Relaxed structures: Sn

In pure Sn, one Sn atom in 32 was replaced by Li, Co or Mo. All runs used one cell of 32 atoms, in which the atoms and the lattice relaxed.

Li substituting for Sn in Sn (Fd-3m), 1 in 32, relaxed in r2SCAN:
{"group": "I-43m", "cell": {"a": 13.091}, "sites": [["Li", "2a", 0, 0, 0], ["Sn", "6b", 0, 0, 0.5], ["Sn", "8c", 0.1177, 0.1177, 0.8823], ["Sn", "24g", 0.0038, 0.2484, 0.7516], ["Sn", "24g", 0.1248, 0.1248, 0.3731]]}

Li substituting for Sn in Sn (Fd-3m), 1 in 32, relaxed in PBEsol:
{"group": "I-43m", "cell": {"a": 13.019}, "sites": [["Li", "2a", 0, 0, 0], ["Sn", "6b", 0, 0, 0.5], ["Sn", "8c", 0.116, 0.116, 0.884], ["Sn", "24g", 0.0047, 0.2481, 0.7519], ["Sn", "24g", 0.1248, 0.1248, 0.3727]]}

Li substituting for Sn in Sn (Fd-3m), 1 in 32, relaxed in r2SCAN+rVV10:
{"group": "I-43m", "cell": {"a": 13.017}, "sites": [["Li", "2a", 0, 0, 0], ["Sn", "6b", 0, 0, 0.5], ["Sn", "8c", 0.1168, 0.1168, 0.8832], ["Sn", "24g", 0.0042, 0.2482, 0.7518], ["Sn", "24g", 0.1248, 0.1248, 0.3729]]}

Co substituting for Sn in Sn (Fd-3m), 1 in 32, spin-polarized, relaxed in r2SCAN:
{"group": "I-43m", "cell": {"a": 13.037}, "sites": [["Co", "2a", 0, 0, 0], ["Sn", "6b", 0, 0, 0.5], ["Sn", "8c", 0.1126, 0.1126, 0.8874], ["Sn", "24g", 0.0033, 0.2468, 0.7532], ["Sn", "24g", 0.126, 0.126, 0.3738]]}

Co substituting for Sn in Sn (Fd-3m), 1 in 32, spin-polarized, relaxed in PBEsol:
{"group": "I-43m", "cell": {"a": 12.963}, "sites": [["Co", "2a", 0, 0, 0], ["Sn", "6b", 0, 0, 0.5], ["Sn", "8c", 0.1091, 0.1091, 0.8909], ["Sn", "24g", 0.0034, 0.246, 0.754], ["Sn", "24g", 0.1262, 0.1262, 0.3736]]}

Co substituting for Sn in Sn (Fd-3m), 1 in 32, spin-polarized, relaxed in r2SCAN+rVV10:
{"group": "I-43m", "cell": {"a": 12.969}, "sites": [["Co", "2a", 0, 0, 0], ["Sn", "6b", 0, 0, 0.5], ["Sn", "8c", 0.1124, 0.1124, 0.8876], ["Sn", "24g", 0.0035, 0.2468, 0.7532], ["Sn", "24g", 0.126, 0.126, 0.3737]]}

Mo substituting for Sn in Sn (Fd-3m), 1 in 32, spin-polarized, relaxed in r2SCAN:
{"group": "I-43m", "cell": {"a": 13.095}, "sites": [["Mo", "2a", 0, 0, 0], ["Sn", "6b", 0, 0, 0.5], ["Sn", "8c", 0.1203, 0.1203, 0.8797], ["Sn", "24g", 0.0009, 0.2491, 0.7509], ["Sn", "24g", 0.1252, 0.1252, 0.3744]]}

Mo substituting for Sn in Sn (Fd-3m), 1 in 32, spin-polarized, relaxed in PBEsol:
{"group": "I-43m", "cell": {"a": 13.034}, "sites": [["Mo", "2a", 0, 0, 0], ["Sn", "6b", 0, 0, 0.5], ["Sn", "8c", 0.1188, 0.1188, 0.8812], ["Sn", "24g", 0.0014, 0.2489, 0.7511], ["Sn", "24g", 0.1252, 0.1252, 0.3741]]}

Mo substituting for Sn in Sn (Fd-3m), 1 in 32, spin-polarized, relaxed in r2SCAN+rVV10:
{"group": "I-43m", "cell": {"a": 13.027}, "sites": [["Mo", "2a", 0, 0, 0], ["Sn", "6b", 0, 0, 0.5], ["Sn", "8c", 0.1203, 0.1203, 0.8797], ["Sn", "24g", 0.001, 0.2491, 0.7509], ["Sn", "24g", 0.1252, 0.1252, 0.3743]]}
